Crystal record: Mn2Al5 (P4/mbm)

The starting structure is that of Mn2Ga5 (P4/mbm), with Ga replaced by Al.

Method
Structure relaxed by PBE in the program GPAW. Also run on that structure: MS2 (VASP). Relaxed separately: the machine-learned potential SevenNet-0.

Computing times, on virtual CPUs of a shared server
Method | k-points | One run
PBE (GPAW) | 4×4×12 | 3.8 min on 8 CPUs
MS2 (VASP) | 4×4×12 | not given
SevenNet-0 | n/a | under 1 s on 1 CPU
One run is the wall time to compute the 14-atom cell from scratch, at fixed geometry with those k-points, plus any analysis of its bands, orbitals and charges, which differs between methods.

The density of states is a broadened average over interpolated bands, and can be 20% or more from the value at the Fermi level itself. The formation energy's elemental references include antiferromagnetic fcc Mn. Bulk Mn2Al5 was computed with parallel spins. At its relaxed geometry under PBE, one antiparallel start ends about 185 meV per magnetic atom higher, and no other order was tried.

Properties
Method | Formation energy (eV/atom) | Density of states within 0.4 eV of E_F (states/eV per atom)
PBE | −0.196 | 0.50
SevenNet-0 | −0.251 | n/a
MS2 | n/a | 0.38

Stability
At 0 K, SevenNet-0 finds it unstable, with imaginary vibration at the zone centre (down to 89i cm⁻¹).

Structure
data_Mn2Al5
_symmetry_space_group_name_H-M 'P4/mbm'
_symmetry_Int_Tables_number 127
_cell_length_a 8.789
_cell_length_b 8.789
_cell_length_c 2.697
_cell_angle_alpha 90
_cell_angle_beta 90
_cell_angle_gamma 90
loop_
_atom_site_label
_atom_site_fract_x
_atom_site_fract_y
_atom_site_fract_z
Al1 0 0.5 0
Al2 0.2062 0.0649 0
Mn1 0.178 0.322 0.5